Relaxed structures from a DFT study of Zr on Si's site in Si (Fd-3m)

They can include metastable forms and reference structures, such as a clean host or a free molecule. Learned potentials proposed many of the starting structures, and made any amorphous part.

A periodic cell (Si53Zr), relaxed in r2SCAN:
54
Lattice="8.1665 -8.1665 0 8.1665 0 8.1665 0 -8.1665 8.1665" pbc="T T T"
Zr 8.331 -7.988 1.27
Si 4.759 -3.394 2.048
Si 7.382 -5.826 2.158
Si 2.327 -0.774 2.161
Si 8.905 -10.211 3.418
Si 6.108 -7.409 3.417
Si 3.393 -4.757 3.421
Si 7.522 -8.795 4.727
Si 4.702 -6.127 4.819
Si 10.225 -6.094 4.757
Si 2.023 -3.45 4.82
Si 7.482 -3.381 4.776
Si 4.771 -0.669 4.775
Si 6.149 -10.167 6.089
Si 11.564 -10.206 6.125
Si 8.867 -7.45 6.121
Si 6.11 -4.754 6.126
Si 8.853 -13.008 6.207
Si 3.308 -7.461 6.207
Si 7.427 -0.725 7.245
Si 4.776 -8.813 7.45
Si 7.502 -11.539 7.45
Si 10.216 -8.828 7.474
Si 7.488 -6.103 7.475
Si 12.938 -6.098 7.46
Si 4.703 -3.447 7.487
Si 10.22 -3.382 7.461
Si 1.787 -6.358 7.691
Si 14.28 -10.205 8.75
Si 11.472 -13.011 8.81
Si 6.084 -12.85 8.806
Si 3.47 -10.236 8.806
Si 8.85 -10.187 8.839
Si 6.13 -7.468 8.84
Si 11.579 -7.452 8.827
Si 8.866 -4.74 8.827
Si 10.235 -11.544 10.176
Si 7.49 -8.828 10.197
Si 12.972 -8.803 10.158
Si 4.772 -6.084 10.176
Si 10.214 -6.104 10.196
Si 7.513 -3.347 10.157
Si 14.314 -12.884 11.53
Si 11.601 -10.169 11.53
Si 11.652 -15.596 11.621
Si 8.89 -12.833 11.622
Si 6.13 -10.188 11.569
Si 8.851 -7.466 11.56
Si 12.955 -11.529 12.891
Si 10.237 -8.82 12.9
Si 7.496 -6.082 12.899
Si 14.266 -15.607 14.227
Si 8.88 -10.22 14.228
Si 11.594 -12.891 14.269

A periodic cell (Si53Zr, charge +2), relaxed in r2SCAN:
54
Lattice="8.1665 -8.1665 0 8.1665 0 8.1665 0 -8.1665 8.1665" pbc="T T T"
Zr 8.845 -7.5 1.611
Si 4.761 -3.399 2.114
Si 7.062 -5.696 2.185
Si 2.478 -1.117 2.196
Si 8.86 -10.285 3.378
Si 6.052 -7.47 3.375
Si 3.369 -4.798 3.409
Si 7.535 -8.798 4.663
Si 10.163 -6.175 4.656
Si 4.711 -6.113 4.821
Si 2.056 -3.46 4.824
Si 7.476 -3.347 4.817
Si 4.824 -0.692 4.821
Si 6.149 -10.185 6.002
Si 11.58 -10.213 6.119
Si 8.851 -7.485 6.091
Si 6.121 -4.756 6.118
Si 8.835 -12.992 6.179
Si 3.341 -7.495 6.178
Si 7.512 -11.495 7.406
Si 4.837 -8.821 7.404
Si 10.21 -8.843 7.446
Si 7.492 -6.125 7.445
Si 12.862 -6.145 7.406
Si 10.189 -3.477 7.401
Si 4.768 -3.401 7.477
Si 1.915 -6.248 7.63
Si 7.613 -0.562 7.619
Si 5.993 -12.794 8.638
Si 3.534 -10.337 8.632
Si 11.555 -12.945 8.811
Si 8.847 -10.181 8.822
Si 14.313 -10.191 8.811
Si 6.154 -7.489 8.821
Si 11.548 -7.481 8.823
Si 8.854 -4.787 8.822
Si 10.222 -11.54 10.152
Si 12.91 -8.854 10.154
Si 7.506 -8.829 10.189
Si 4.794 -6.114 10.151
Si 10.195 -6.139 10.189
Si 7.479 -3.429 10.155
Si 11.648 -15.667 11.537
Si 8.839 -12.858 11.536
Si 11.561 -10.194 11.549
Si 14.305 -12.943 11.551
Si 6.163 -10.171 11.571
Si 8.851 -7.485 11.575
Si 12.932 -11.568 12.859
Si 10.211 -8.845 12.922
Si 7.489 -6.126 12.923
Si 11.548 -12.957 14.164
Si 14.355 -15.64 14.344
Si 8.862 -10.15 14.338

A periodic cell (Si53Zr, charge -2), relaxed in r2SCAN:
54
Lattice="8.1665 -8.1665 0 8.1665 0 8.1665 0 -8.1665 8.1665" pbc="T T T"
Zr 8.162 -6.839 1.368
Si 1.94 -0.556 1.908
Si 4.803 -3.452 1.962
Si 6.67 -5.274 2.865
Si 8.917 -10.206 3.35
Si 6.152 -7.563 3.449
Si 3.446 -4.779 3.38
Si 7.539 -8.902 4.739
Si 10.288 -6.185 4.743
Si 2.062 -3.43 4.713
Si 4.808 -0.706 4.701
Si 4.762 -6.147 4.787
Si 7.511 -3.442 4.75
Si 8.908 -12.96 6.108
Si 6.148 -10.212 6.107
Si 11.606 -10.234 6.082
Si 8.881 -7.512 6.107
Si 6.139 -4.779 6.136
Si 3.36 -7.487 6.18
Si 7.525 -11.578 7.411
Si 12.943 -6.17 7.397
Si 4.766 -8.867 7.464
Si 10.243 -8.88 7.458
Si 7.512 -6.149 7.471
Si 4.785 -3.414 7.483
Si 10.231 -3.41 7.457
Si 1.886 -6.248 7.588
Si 7.619 -0.531 7.557
Si 6.179 -13.004 8.683
Si 11.554 -12.972 8.781
Si 3.365 -10.179 8.839
Si 8.856 -10.232 8.823
Si 14.347 -10.184 8.775
Si 6.138 -7.51 8.83
Si 11.599 -7.495 8.817
Si 8.873 -4.777 8.827
Si 10.238 -11.591 10.17
Si 7.501 -8.869 10.192
Si 12.97 -8.863 10.169
Si 4.765 -6.138 10.176
Si 10.233 -6.141 10.186
Si 7.51 -3.393 10.172
Si 11.588 -15.722 11.52
Si 14.313 -12.94 11.529
Si 6.143 -10.269 11.536
Si 8.963 -12.999 11.584
Si 11.588 -10.214 11.551
Si 8.867 -7.503 11.563
Si 12.954 -11.585 12.904
Si 10.227 -8.87 12.926
Si 7.496 -6.131 12.912
Si 14.323 -15.718 14.264
Si 11.581 -12.953 14.27
Si 8.844 -10.195 14.328

A periodic cell (Si53Zr, charge -2, atomic moments summing to 1 μB), relaxed in r2SCAN:
54
Lattice="8.1665 -8.1665 0 8.1665 0 8.1665 0 -8.1665 8.1665" pbc="T T T"
Zr 8.173 -6.85 1.325
Si 1.923 -0.556 1.912
Si 4.772 -3.424 1.979
Si 6.643 -5.258 2.856
Si 8.927 -10.212 3.358
Si 6.181 -7.563 3.424
Si 3.444 -4.789 3.389
Si 7.55 -8.904 4.749
Si 10.277 -6.19 4.745
Si 2.064 -3.436 4.722
Si 4.802 -0.704 4.709
Si 4.777 -6.165 4.775
Si 7.518 -3.44 4.752
Si 8.909 -12.968 6.107
Si 6.147 -10.218 6.108
Si 11.607 -10.239 6.087
Si 8.882 -7.515 6.12
Si 6.141 -4.784 6.133
Si 3.369 -7.481 6.172
Si 7.531 -11.583 7.421
Si 12.947 -6.172 7.409
Si 4.762 -8.867 7.462
Si 10.246 -8.882 7.465
Si 7.51 -6.149 7.476
Si 4.789 -3.416 7.485
Si 10.231 -3.408 7.457
Si 7.618 -0.548 7.541
Si 1.901 -6.249 7.575
Si 6.15 -12.964 8.724
Si 11.553 -12.98 8.774
Si 3.352 -10.167 8.844
Si 8.858 -10.231 8.832
Si 14.356 -10.18 8.773
Si 6.133 -7.51 8.831
Si 11.6 -7.497 8.826
Si 8.872 -4.774 8.83
Si 10.241 -11.598 10.165
Si 7.499 -8.867 10.194
Si 12.979 -8.863 10.165
Si 4.757 -6.142 10.176
Si 10.231 -6.14 10.189
Si 7.514 -3.385 10.174
Si 11.582 -15.728 11.52
Si 14.314 -12.941 11.52
Si 6.144 -10.263 11.545
Si 11.592 -10.217 11.549
Si 8.946 -12.994 11.57
Si 8.868 -7.504 11.565
Si 12.96 -11.587 12.898
Si 10.232 -8.869 12.926
Si 7.494 -6.128 12.906
Si 14.327 -15.715 14.258
Si 11.588 -12.948 14.264
Si 8.845 -10.197 14.32

A periodic cell (Si53Zr, charge -4), relaxed in r2SCAN:
54
Lattice="8.1665 -8.1665 0 8.1665 0 8.1665 0 -8.1665 8.1665" pbc="T T T"
Si 7.668 -6.29 1.869
Si 4.712 -3.352 1.948
Si 2.939 -1.537 2.815
Si 6.14 -7.391 3.34
Si 8.762 -10.07 3.368
Si 3.375 -4.7 3.372
Si 7.424 -8.786 4.737
Si 4.72 -6.098 4.694
Si 7.456 -3.351 4.702
Si 1.982 -3.345 4.733
Si 10.148 -6.042 4.752
Si 4.705 -0.628 4.753
Si 6.115 -10.162 6.094
Si 11.542 -10.194 6.128
Si 3.357 -7.404 6.095
Si 8.799 -7.439 6.109
Si 6.076 -4.722 6.076
Si 8.85 -12.943 6.162
Si 7.451 -11.557 7.448
Si 4.732 -8.804 7.398
Si 10.168 -3.374 7.399
Si 10.174 -8.813 7.466
Si 7.439 -6.085 7.452
Si 12.923 -6.087 7.451
Si 4.731 -3.38 7.499
Si 1.886 -6.281 7.575
Si 7.651 -0.528 7.589
Si 3.308 -10.114 8.682
Si 11.49 -12.968 8.78
Si 8.809 -10.189 8.828
Si 14.326 -10.143 8.771
Si 6.072 -7.462 8.817
Si 11.555 -7.453 8.826
Si 8.822 -4.722 8.813
Si 6.176 -12.983 8.851
Zr 1.42 -8.203 9.525
Si 10.178 -11.575 10.179
Si 7.443 -8.823 10.181
Si 12.95 -8.817 10.172
Si 4.697 -6.111 10.176
Si 10.184 -6.089 10.179
Si 7.476 -3.344 10.171
Si 8.755 -12.929 11.517
Si 14.271 -12.913 11.522
Si 6.048 -10.18 11.544
Si 11.549 -10.181 11.526
Si 11.447 -15.555 11.578
Si 8.811 -7.453 11.555
Si 12.91 -11.54 12.899
Si 10.194 -8.832 12.903
Si 7.447 -6.09 12.926
Si 14.307 -15.658 14.339
Si 11.529 -12.908 14.263
Si 8.769 -10.165 14.267

A periodic cell (Si53Zr, charge -3, atomic moments summing to 0.5 μB), relaxed in r2SCAN:
54
Lattice="8.1665 -8.1665 0 8.1665 0 8.1665 0 -8.1665 8.1665" pbc="T T T"
Si 7.642 -6.259 1.88
Si 4.706 -3.361 1.955
Si 2.926 -1.512 2.836
Si 6.133 -7.396 3.337
Si 8.769 -10.127 3.387
Si 3.378 -4.714 3.374
Si 7.432 -8.782 4.725
Si 4.728 -6.102 4.7
Si 2.005 -3.364 4.748
Si 7.451 -3.35 4.698
Si 10.141 -6.031 4.75
Si 4.713 -0.626 4.759
Si 6.112 -10.17 6.094
Si 11.546 -10.188 6.13
Si 3.361 -7.414 6.096
Si 8.805 -7.439 6.108
Si 6.08 -4.719 6.077
Si 8.848 -12.944 6.154
Si 4.73 -8.809 7.407
Si 10.155 -3.387 7.386
Si 7.454 -11.559 7.451
Si 10.175 -8.813 7.467
Si 7.432 -6.086 7.457
Si 12.923 -6.092 7.452
Si 4.739 -3.374 7.49
Si 1.901 -6.262 7.562
Si 7.653 -0.527 7.579
Si 3.299 -10.152 8.68
Si 6.162 -12.973 8.845
Si 11.502 -12.948 8.774
Si 8.81 -10.189 8.826
Si 14.32 -10.138 8.764
Si 6.07 -7.469 8.822
Si 11.555 -7.454 8.822
Si 8.825 -4.731 8.808
Zr 1.403 -8.166 9.524
Si 10.179 -11.568 10.176
Si 7.444 -8.825 10.186
Si 12.945 -8.816 10.168
Si 4.704 -6.1 10.175
Si 10.184 -6.096 10.178
Si 7.465 -3.353 10.158
Si 8.755 -12.916 11.515
Si 14.271 -12.908 11.531
Si 6.043 -10.177 11.542
Si 11.553 -10.181 11.52
Si 11.462 -15.542 11.593
Si 8.815 -7.458 11.557
Si 12.907 -11.542 12.897
Si 10.193 -8.834 12.903
Si 7.45 -6.092 12.922
Si 14.312 -15.652 14.337
Si 11.535 -12.911 14.265
Si 8.768 -10.165 14.263

A periodic cell (Si53Zr, charge -1, atomic moments summing to 0.5 μB), relaxed in r2SCAN:
54
Lattice="8.1665 -8.1665 0 8.1665 0 8.1665 0 -8.1665 8.1665" pbc="T T T"
Zr 8.262 -6.982 1.333
Si 4.791 -3.437 1.974
Si 2.005 -0.614 1.956
Si 6.708 -5.313 2.821
Si 8.906 -10.218 3.357
Si 6.125 -7.56 3.436
Si 3.436 -4.774 3.38
Si 7.544 -8.89 4.738
Si 10.285 -6.191 4.747
Si 2.059 -3.426 4.721
Si 7.519 -3.435 4.75
Si 4.813 -0.703 4.714
Si 4.754 -6.14 4.782
Si 8.895 -12.95 6.104
Si 6.131 -10.205 6.104
Si 11.605 -10.231 6.079
Si 8.876 -7.505 6.115
Si 6.143 -4.778 6.127
Si 3.352 -7.468 6.178
Si 7.525 -11.567 7.419
Si 12.937 -6.179 7.406
Si 4.754 -8.853 7.464
Si 10.24 -8.881 7.455
Si 7.505 -6.142 7.474
Si 4.783 -3.412 7.47
Si 10.224 -3.404 7.459
Si 7.587 -0.57 7.532
Si 1.908 -6.2 7.569
Si 6.144 -12.972 8.711
Si 11.566 -12.959 8.782
Si 3.381 -10.193 8.835
Si 8.859 -10.224 8.829
Si 14.337 -10.196 8.776
Si 6.134 -7.506 8.83
Si 11.584 -7.496 8.822
Si 8.87 -4.772 8.828
Si 10.246 -11.584 10.166
Si 7.497 -8.865 10.192
Si 12.955 -8.873 10.158
Si 4.766 -6.133 10.174
Si 10.226 -6.135 10.19
Si 7.505 -3.394 10.171
Si 11.608 -15.715 11.533
Si 14.315 -12.943 11.528
Si 6.146 -10.261 11.541
Si 8.964 -12.977 11.585
Si 11.581 -10.208 11.568
Si 8.862 -7.501 11.561
Si 12.954 -11.587 12.899
Si 10.217 -8.857 12.935
Si 7.496 -6.13 12.912
Si 14.325 -15.712 14.263
Si 11.583 -12.943 14.271
Si 8.837 -10.194 14.323

A periodic cell (Si53Zr, charge +1, atomic moments summing to 0.6 μB), relaxed in r2SCAN:
54
Lattice="8.1665 -8.1665 0 8.1665 0 8.1665 0 -8.1665 8.1665" pbc="T T T"
Zr 8.433 -7.881 1.33
Si 4.755 -3.394 2.068
Si 7.258 -5.767 2.203
Si 2.384 -0.893 2.199
Si 8.884 -10.236 3.419
Si 6.08 -7.431 3.421
Si 3.383 -4.767 3.418
Si 7.52 -8.797 4.726
Si 10.214 -6.107 4.741
Si 4.698 -6.114 4.832
Si 2.036 -3.452 4.833
Si 7.474 -3.376 4.779
Si 4.777 -0.677 4.781
Si 6.143 -10.174 6.075
Si 11.57 -10.204 6.13
Si 8.864 -7.454 6.113
Si 6.112 -4.747 6.13
Si 8.848 -13.007 6.201
Si 3.309 -7.467 6.202
Si 7.468 -0.689 7.312
Si 7.507 -11.528 7.441
Si 4.789 -8.809 7.44
Si 12.913 -6.111 7.443
Si 10.208 -3.407 7.442
Si 10.212 -8.828 7.468
Si 7.489 -6.105 7.467
Si 4.727 -3.423 7.496
Si 1.823 -6.324 7.689
Si 11.498 -12.986 8.813
Si 6.056 -12.835 8.752
Si 3.483 -10.261 8.75
Si 8.85 -10.183 8.832
Si 14.301 -10.184 8.777
Si 6.135 -7.467 8.832
Si 11.569 -7.457 8.825
Si 8.86 -4.749 8.824
Si 10.233 -11.537 10.168
Si 7.494 -8.824 10.188
Si 12.948 -8.811 10.163
Si 4.78 -6.085 10.168
Si 10.206 -6.11 10.193
Si 7.506 -3.37 10.162
Si 14.311 -12.898 11.539
Si 11.587 -10.173 11.539
Si 11.648 -15.601 11.594
Si 8.887 -12.839 11.595
Si 6.138 -10.18 11.561
Si 8.848 -7.469 11.558
Si 12.949 -11.535 12.882
Si 10.227 -8.82 12.904
Si 7.496 -6.091 12.905
Si 14.28 -15.614 14.244
Si 11.586 -12.901 14.245
Si 8.874 -10.208 14.24

A periodic cell (Si53Zr, charge +1, atomic moments summing to 0.6 μB), relaxed in r2SCAN:
54
Lattice="8.1665 -8.1665 0 8.1665 0 8.1665 0 -8.1665 8.1665" pbc="T T T"
Si 4.794 -3.403 2.052
Si 7.137 -5.865 2.211
Si 2.287 -1.029 2.18
Si 8.826 -10.295 3.416
Si 6.052 -7.523 3.418
Si 3.405 -4.781 3.373
Si 7.501 -8.848 4.716
Si 10.181 -6.167 4.694
Si 4.753 -6.114 4.77
Si 2.071 -3.427 4.763
Si 7.502 -3.323 4.83
Si 4.848 -0.683 4.816
Si 8.841 -12.924 6.065
Si 6.127 -10.216 6.059
Si 11.591 -10.212 6.106
Si 3.418 -7.504 6.077
Si 8.844 -7.503 6.095
Si 6.136 -4.756 6.11
Si 2.04 -6.13 7.337
Si 7.512 -11.541 7.418
Si 10.22 -8.852 7.447
Si 4.798 -8.842 7.425
Si 7.496 -6.129 7.449
Si 12.91 -6.141 7.424
Si 10.213 -3.44 7.424
Si 4.82 -3.36 7.471
Si 7.722 -0.453 7.669
Si 6.068 -12.858 8.718
Si 11.572 -12.938 8.748
Si 3.498 -10.294 8.73
Si 8.85 -10.203 8.809
Si 14.38 -10.137 8.804
Si 6.141 -7.5 8.807
Si 11.569 -7.487 8.815
Si 8.861 -4.778 8.814
Zr 9.253 -15.237 9.543
Si 10.207 -11.587 10.139
Si 4.755 -6.142 10.136
Si 12.923 -8.865 10.153
Si 7.504 -8.843 10.177
Si 10.214 -6.133 10.172
Si 7.481 -3.427 10.156
Si 14.28 -12.952 11.519
Si 11.565 -10.23 11.522
Si 8.863 -7.488 11.541
Si 11.633 -15.693 11.564
Si 8.825 -12.869 11.575
Si 6.162 -10.19 11.563
Si 12.932 -11.583 12.866
Si 10.222 -8.859 12.886
Si 7.488 -6.128 12.88
Si 11.564 -12.954 14.204
Si 14.394 -15.638 14.346
Si 8.88 -10.113 14.359

A periodic cell (Si127Zr), relaxed in r2SCAN:
128
Lattice="10.8887 -10.8887 0 10.8887 0 10.8887 0 -10.8887 10.8887" pbc="T T T"
Zr 11.05 -10.728 1.225
Si 7.445 -6.102 2.049
Si 4.787 -3.444 2.049
Si 10.106 -8.565 2.148
Si 2.324 -0.784 2.148
Si 11.62 -12.934 3.409
Si 8.842 -10.155 3.409
Si 6.106 -7.485 3.414
Si 3.403 -4.782 3.415
Si 10.23 -11.546 4.741
Si 7.455 -8.842 4.791
Si 12.929 -8.849 4.778
Si 4.74 -6.149 4.794
Si 10.203 -6.096 4.806
Si 2.046 -3.433 4.791
Si 7.477 -3.411 4.766
Si 4.793 -0.685 4.806
Si 8.855 -12.921 6.1
Si 14.294 -12.94 6.138
Si 11.572 -10.205 6.138
Si 8.837 -7.483 6.139
Si 6.114 -4.775 6.13
Si 11.565 -15.684 6.155
Si 6.094 -10.212 6.155
Si 3.376 -7.512 6.16
Si 10.208 -14.283 7.475
Si 7.493 -11.57 7.475
Si 12.93 -11.577 7.491
Si 4.702 -8.886 7.541
Si 10.2 -8.847 7.491
Si 15.653 -8.846 7.483
Si 2.003 -6.187 7.541
Si 7.452 -6.146 7.501
Si 12.931 -6.124 7.483
Si 4.743 -3.436 7.501
Si 10.197 -3.438 7.461
Si 7.45 -0.691 7.461
Si 8.848 -15.646 8.837
Si 6.131 -12.93 8.838
Si 16.996 -12.941 8.841
Si 14.289 -10.206 8.845
Si 11.571 -7.487 8.845
Si 8.836 -4.781 8.841
Si 11.564 -18.472 8.941
Si 14.27 -15.693 8.866
Si 11.565 -12.934 8.853
Si 3.304 -10.212 8.942
Si 8.843 -10.212 8.853
Si 6.083 -7.507 8.866
Si 10.122 -0.767 9.941
Si 10.205 -17.011 10.196
Si 7.483 -14.294 10.202
Si 12.922 -14.304 10.21
Si 4.765 -11.572 10.196
Si 10.2 -11.576 10.212
Si 15.644 -11.575 10.203
Si 7.473 -8.855 10.21
Si 18.36 -8.853 10.204
Si 12.927 -8.85 10.209
Si 4.701 -6.187 10.245
Si 10.202 -6.133 10.204
Si 15.653 -6.125 10.206
Si 7.454 -3.434 10.195
Si 12.925 -3.418 10.204
Si 1.796 -9.091 10.43
Si 8.772 -18.304 11.541
Si 3.474 -13.005 11.541
Si 19.729 -12.937 11.502
Si 14.188 -18.478 11.558
Si 6.123 -15.654 11.567
Si 11.561 -15.662 11.576
Si 16.98 -15.685 11.568
Si 8.838 -12.938 11.575
Si 14.284 -12.936 11.567
Si 6.114 -10.216 11.576
Si 11.564 -10.213 11.571
Si 17.003 -10.208 11.565
Si 8.841 -7.493 11.567
Si 14.29 -7.487 11.567
Si 11.569 -4.774 11.565
Si 12.943 -17.013 12.925
Si 10.201 -14.299 12.932
Si 15.657 -14.287 12.924
Si 7.478 -11.575 12.931
Si 12.923 -11.577 12.93
Si 18.402 -11.55 12.902
Si 10.2 -8.853 12.93
Si 4.764 -8.834 12.925
Si 15.646 -8.848 12.932
Si 7.49 -6.119 12.924
Si 12.929 -6.131 12.932
Si 10.227 -3.375 12.901
Si 17.021 -18.371 14.29
Si 8.841 -15.658 14.298
Si 14.295 -15.645 14.289
Si 19.745 -15.63 14.274
Si 6.119 -12.936 14.298
Si 11.561 -12.937 14.294
Si 17.036 -12.921 14.274
Si 8.84 -10.216 14.294
Si 14.284 -10.213 14.289
Si 11.564 -7.493 14.289
Si 14.371 -21.069 14.366
Si 11.598 -18.295 14.367
Si 15.656 -17.01 15.645
Si 18.379 -14.286 15.639
Si 15.662 -11.568 15.638
Si 10.208 -6.115 15.637
Si 12.93 -14.291 15.653
Si 10.203 -11.574 15.654
Si 12.921 -8.856 15.654
Si 7.486 -8.848 15.653
Si 17.016 -21.096 17.019
Si 14.296 -18.37 17.015
Si 19.738 -18.365 17.003
Si 11.57 -15.65 17.019
Si 17.017 -15.648 17.006
Si 8.839 -12.938 17.013
Si 14.301 -12.927 17.003
Si 11.56 -10.216 17.018
Si 18.374 -17.01 18.367
Si 15.655 -14.292 18.367
Si 12.938 -11.574 18.367
Si 10.203 -8.839 18.367
Si 19.665 -21.079 19.658
Si 17.01 -18.372 19.733
Si 14.294 -15.656 19.733
Si 11.588 -13.001 19.658

A periodic cell (Si127Zr, charge +2), relaxed in r2SCAN:
128
Lattice="10.8887 -10.8887 0 10.8887 0 10.8887 0 -10.8887 10.8887" pbc="T T T"
Zr 11.563 -10.219 1.516
Si 7.437 -6.076 2.082
Si 4.811 -3.45 2.082
Si 9.813 -8.45 2.228
Si 2.441 -1.081 2.233
Si 11.561 -12.979 3.412
Si 8.798 -10.215 3.411
Si 6.101 -7.49 3.413
Si 3.398 -4.787 3.413
Si 10.233 -11.544 4.754
Si 12.904 -8.874 4.752
Si 7.451 -8.823 4.812
Si 4.753 -6.135 4.797
Si 10.184 -6.092 4.809
Si 2.066 -3.438 4.813
Si 7.497 -3.392 4.797
Si 4.798 -0.705 4.81
Si 8.849 -12.929 6.096
Si 11.569 -10.209 6.143
Si 6.125 -4.764 6.134
Si 11.56 -15.68 6.157
Si 14.294 -12.933 6.151
Si 6.097 -10.217 6.157
Si 3.391 -7.498 6.157
Si 8.844 -7.483 6.151
Si 10.212 -14.272 7.471
Si 7.505 -11.565 7.471
Si 12.931 -11.57 7.5
Si 4.738 -8.851 7.532
Si 15.632 -8.852 7.47
Si 10.208 -8.847 7.5
Si 2.038 -6.15 7.533
Si 7.479 -6.118 7.507
Si 12.925 -6.146 7.47
Si 4.771 -3.41 7.507
Si 10.21 -3.379 7.53
Si 7.51 -0.678 7.532
Si 8.842 -15.628 8.824
Si 6.148 -12.934 8.824
Si 11.57 -18.413 8.909
Si 14.291 -15.658 8.863
Si 11.567 -12.931 8.854
Si 17.018 -12.931 8.863
Si 3.363 -10.206 8.91
Si 8.847 -10.21 8.853
Si 14.291 -10.207 8.854
Si 6.12 -7.486 8.862
Si 11.57 -7.486 8.854
Si 8.846 -4.759 8.863
Si 10.224 -16.962 10.181
Si 7.497 -14.279 10.206
Si 12.934 -14.286 10.212
Si 4.814 -11.552 10.181
Si 10.211 -11.566 10.21
Si 15.648 -11.572 10.212
Si 12.927 -8.851 10.21
Si 18.324 -8.861 10.181
Si 7.492 -8.844 10.211
Si 4.765 -6.124 10.223
Si 10.205 -6.129 10.212
Si 15.64 -6.137 10.205
Si 12.916 -3.454 10.18
Si 7.485 -3.404 10.224
Si 1.951 -8.935 10.342
Si 10.293 -0.6 10.333
Si 8.713 -18.239 11.442
Si 3.537 -13.063 11.44
Si 6.124 -15.653 11.537
Si 14.281 -18.385 11.565
Si 17.013 -15.653 11.586
Si 11.567 -15.633 11.58
Si 8.853 -12.925 11.575
Si 14.287 -12.927 11.579
Si 19.745 -12.922 11.567
Si 6.145 -10.21 11.58
Si 11.569 -10.209 11.576
Si 16.994 -10.205 11.58
Si 8.851 -7.49 11.579
Si 14.285 -7.492 11.576
Si 11.572 -4.784 11.58
Si 12.947 -16.989 12.918
Si 10.213 -14.274 12.94
Si 15.649 -14.288 12.935
Si 7.504 -11.564 12.94
Si 12.927 -11.567 12.937
Si 18.351 -11.583 12.919
Si 10.211 -8.85 12.937
Si 15.635 -8.852 12.941
Si 4.788 -8.831 12.917
Si 7.489 -6.129 12.935
Si 12.925 -6.142 12.941
Si 10.193 -3.427 12.92
Si 14.339 -21.089 14.297
Si 17.026 -18.378 14.309
Si 11.579 -18.329 14.296
Si 19.737 -15.667 14.308
Si 8.852 -15.629 14.301
Si 14.289 -15.639 14.308
Si 6.149 -12.926 14.301
Si 11.57 -12.92 14.309
Si 17 -12.928 14.308
Si 8.858 -10.207 14.309
Si 14.279 -10.209 14.309
Si 11.568 -7.497 14.309
Si 15.656 -17.01 15.645
Si 18.369 -14.297 15.645
Si 12.928 -14.278 15.667
Si 10.214 -11.564 15.674
Si 15.639 -11.567 15.666
Si 12.925 -8.852 15.674
Si 7.499 -8.849 15.667
Si 10.21 -6.138 15.667
Si 17.039 -21.09 17.044
Si 14.287 -18.379 16.983
Si 19.743 -18.383 17.038
Si 17.012 -15.653 17.017
Si 11.577 -15.628 17.043
Si 8.859 -12.918 17.044
Si 14.284 -12.923 17.038
Si 11.569 -10.208 17.043
Si 18.373 -17.013 18.374
Si 15.652 -14.293 18.373
Si 12.927 -11.564 18.407
Si 10.213 -8.851 18.407
Si 16.988 -18.372 19.712
Si 14.294 -15.679 19.711
Si 19.772 -21.098 19.796
Si 11.569 -12.896 19.793
